Relaxed structures: Hg2BrI

Biaxial strain was applied to Hg2BrI in the (110) plane. Positive strain is tensile. The atoms and the rest of the lattice relaxed, so that the only stress is the imposed one.

Hg2BrI (I4mm), relaxed in PBEsol (VASP):
{"group": "I4mm", "cell": {"a": 4.744, "c": 11.426}, "sites": [["Br", "2a", 0, 0, 0.6552], ["Hg", "2a", 0, 0, 0.1114], ["Hg", "2a", 0, 0, 0.8828], ["I", "2a", 0, 0, 0.3506]]}

Hg2BrI (I4mm), relaxed in LDA (CP2K):
{"group": "I4mm", "cell": {"a": 4.596, "c": 11.435}, "sites": [["Br", "2a", 0, 0, 0.6539], ["Hg", "2a", 0, 0, 0.1108], ["Hg", "2a", 0, 0, 0.8833], ["I", "2a", 0, 0, 0.352]]}

Hg2BrI (I4mm), +1% biaxial strain in the (110) plane, relaxed in PBEsol (VASP):
{"group": "Fmm2", "cell": {"a": 6.674, "b": 6.776, "c": 11.54}, "sites": [["Br", "4a", 0, 0, 0.3426], ["Hg", "4a", 0, 0, 0.1164], ["Hg", "4a", 0, 0, 0.8894], ["I", "4a", 0, 0, 0.6516]]}

Hg2BrI (I4mm), +1% biaxial strain in the (110) plane, relaxed in r2SCAN (VASP):
{"group": "Fmm2", "cell": {"a": 6.923, "b": 7.023, "c": 11.648}, "sites": [["Br", "4a", 0, 0, 0.339], ["Hg", "4a", 0, 0, 0.1156], ["Hg", "4a", 0, 0, 0.8905], ["I", "4a", 0, 0, 0.6549]]}

Hg2BrI (I4mm), +1% biaxial strain in the (110) plane, relaxed in LDA (CP2K):
{"group": "Fmm2", "cell": {"a": 6.465, "b": 6.565, "c": 11.55}, "sites": [["Br", "4a", 0, 0, 0.3443], ["Hg", "4a", 0, 0, 0.116], ["Hg", "4a", 0, 0, 0.8899], ["I", "4a", 0, 0, 0.6499]]}

Hg2BrI (I4mm), +2% biaxial strain in the (110) plane, relaxed in PBEsol (VASP):
{"group": "Fmm2", "cell": {"a": 6.641, "b": 6.843, "c": 11.654}, "sites": [["Br", "4a", 0, 0, 0.3403], ["Hg", "4a", 0, 0, 0.1156], ["Hg", "4a", 0, 0, 0.8902], ["I", "4a", 0, 0, 0.6539]]}

Hg2BrI (I4mm), +2% biaxial strain in the (110) plane, relaxed in r2SCAN (VASP):
{"group": "Fmm2", "cell": {"a": 6.895, "b": 7.093, "c": 11.763}, "sites": [["Br", "4a", 0, 0, 0.3366], ["Hg", "4a", 0, 0, 0.1148], ["Hg", "4a", 0, 0, 0.8913], ["I", "4a", 0, 0, 0.6573]]}

Hg2BrI (I4mm), +2% biaxial strain in the (110) plane, relaxed in LDA (CP2K):
{"group": "Fmm2", "cell": {"a": 6.431, "b": 6.63, "c": 11.664}, "sites": [["Br", "4a", 0, 0, 0.3423], ["Hg", "4a", 0, 0, 0.1152], ["Hg", "4a", 0, 0, 0.8906], ["I", "4a", 0, 0, 0.6518]]}

Hg2BrI (I4mm), +3% biaxial strain in the (110) plane, relaxed in PBEsol (VASP):
{"group": "Fmm2", "cell": {"a": 6.61, "b": 6.91, "c": 11.769}, "sites": [["Br", "4a", 0, 0, 0.3379], ["Hg", "4a", 0, 0, 0.1149], ["Hg", "4a", 0, 0, 0.8909], ["I", "4a", 0, 0, 0.6563]]}

Hg2BrI (I4mm), +3% biaxial strain in the (110) plane, relaxed in r2SCAN (VASP):
{"group": "Fmm2", "cell": {"a": 6.871, "b": 7.162, "c": 11.879}, "sites": [["Br", "4a", 0, 0, 0.3342], ["Hg", "4a", 0, 0, 0.1141], ["Hg", "4a", 0, 0, 0.8921], ["I", "4a", 0, 0, 0.6596]]}

Hg2BrI (I4mm), +3% biaxial strain in the (110) plane, relaxed in LDA (CP2K):
{"group": "Fmm2", "cell": {"a": 6.396, "b": 6.695, "c": 11.778}, "sites": [["Br", "4a", 0, 0, 0.3403], ["Hg", "4a", 0, 0, 0.1145], ["Hg", "4a", 0, 0, 0.8913], ["I", "4a", 0, 0, 0.6538]]}

Hg2BrI (I4mm), +3% biaxial strain in the (110) plane, other dimensions held, relaxed in PBEsol (VASP):
{"group": "Fmm2", "cell": {"a": 6.709, "b": 6.91, "c": 11.769}, "sites": [["Br", "4a", 0, 0, 0.3373], ["Hg", "4a", 0, 0, 0.1149], ["Hg", "4a", 0, 0, 0.891], ["I", "4a", 0, 0, 0.6568]]}

Hg2BrI (I4mm), +3% biaxial strain in the (110) plane, other dimensions held, relaxed in r2SCAN (VASP):
{"group": "Fmm2", "cell": {"a": 6.954, "b": 7.162, "c": 11.879}, "sites": [["Br", "4a", 0, 0, 0.3338], ["Hg", "4a", 0, 0, 0.1141], ["Hg", "4a", 0, 0, 0.8921], ["I", "4a", 0, 0, 0.66]]}

Hg2BrI (I4mm), +3% biaxial strain in the (110) plane, other dimensions held, relaxed in LDA (CP2K):
{"group": "Fmm2", "cell": {"a": 6.5, "b": 6.695, "c": 11.778}, "sites": [["Br", "4a", 0, 0, 0.3396], ["Hg", "4a", 0, 0, 0.1147], ["Hg", "4a", 0, 0, 0.8914], ["I", "4a", 0, 0, 0.6543]]}
